Computed properties of LaHf5N4 (C2/m)

This crystal was built from ScHf5N4 (C2/m) by replacing Sc by La.

We optimised the atoms and lattice with plane-wave r2SCAN in VASP, keeping the symmetry. For comparison we relaxed it with the machine-learned potential PET-OMat-S.

Computing times, on virtual CPUs of a shared Intel Xeon server
Method | k-points | One run
r2SCAN (VASP) | 10×5×10 | not given
r2SCAN (GPAW) | 10×5×10 | 45 min on 8 CPUs
TM (VASP) | 10×5×10 | not given
PET-OMat-S | n/a | under 1 s on 1 CPU
One run is the wall time to compute the 10-atom cell from scratch, at fixed geometry with those k-points, plus any analysis of its bands, orbitals and charges, which differs between methods.

The density of states is a broadened average over interpolated bands, and can be 20% or more from the value at the Fermi level itself.

The crystal is monoclinic (C2/m). Its primitive cell in JSON:
{"lattice_angstrom": [[0.0, 3.2822, 0.0], [-1.7105, 0.0, 6.6223], [7.0097, -1.6411, -0.0801]], "species": ["N", "N", "N", "N", "La", "Hf", "Hf", "Hf", "Hf", "Hf"], "fractional": [[0.1825, 0.0965, 0.365], [0.8175, 0.9035, 0.635], [0.4871, 0.707, 0.9742], [0.5129, 0.293, 0.0258], [0.0, 0.0, 0.0], [0.0, 0.5, 0.0], [0.3233, 0.6787, 0.6466], [0.6767, 0.3213, 0.3534], [0.3383, 0.1486, 0.6766], [0.6617, 0.8514, 0.3234]]}

At 0 K, PET-OMat-S finds no imaginary vibration in a supercell of 80 atoms.

Property | Method and value
Formation energy (eV/atom) | r2SCAN gives −1.417, PET-OMat-S gives −1.273
Volume per atom (Å³) | r2SCAN gives 15.19, PET-OMat-S gives 15.41
Bulk modulus (GPa) | PET-OMat-S gives 168
Density of states at E_F (states/eV per atom) | r2SCAN gives 0.38

It has no band gap in r2SCAN, and the states at the Fermi level are mainly Hf d.